Relaxed structures: Ga2Se3

Films of Ga2Se3 were cut with (0001) or (10-11) faces. Each has the bulk's composition, and bare surfaces. The in-plane lattice was held at the bulk's, and all atoms relaxed.

Ga2Se3 (R-3c), relaxed in PBEsol (GPAW):
{"group": "R-3c", "cell": {"a": 6.491, "c": 17.537}, "sites": [["Ga", "12c", 0, 0, 0.1463], ["Se", "18e", 0, 0.2995, 0.25]]}

The (0001) surface of Ga2Se3 (R-3c), 8.8 Å film, relaxed in PBEsol (GPAW):
15
Lattice="6.491 0 0 -3.2455 5.6213 0 0 0 21.0232" pbc="T T F"
Se 4.327 0 7.515
Se 1.082 1.874 7.515
Se -2.164 3.748 7.515
Ga 0 0 8.766
Ga 3.245 1.874 8.766
Ga 0 3.748 8.767
Se 2.164 0 10.512
Se -1.082 1.874 10.512
Se 2.164 3.748 10.512
Ga 0 0 12.257
Ga 3.245 1.874 12.257
Ga 0 3.748 12.256
Se 4.327 0 13.508
Se 1.082 1.874 13.508
Se -2.164 3.748 13.508

The (10-11) surface of Ga2Se3 (R-3c), 8.0 Å film, relaxed in PBEsol (GPAW):
15
Lattice="6.491 0 0 -3.2455 6.1386 0 0 0 20.4963" pbc="T T F"
Se 2.248 2.531 7.043
Se -1.276 4.622 7.093
Se 5.384 0.533 7.892
Ga 0.048 2.785 8.115
Ga 2.932 0.506 8.303
Ga 3.3 4.283 8.752
Se 0.934 4.014 10.045
Se 1.428 0.249 10.248
Se 4.179 2.624 10.451
Ga 0.055 2.354 11.744
Ga -0.313 6.132 12.194
Ga 3.294 3.852 12.381
Se 2.138 6.104 12.605
Se 1.97 2.015 13.403
Se -0.998 4.107 13.453
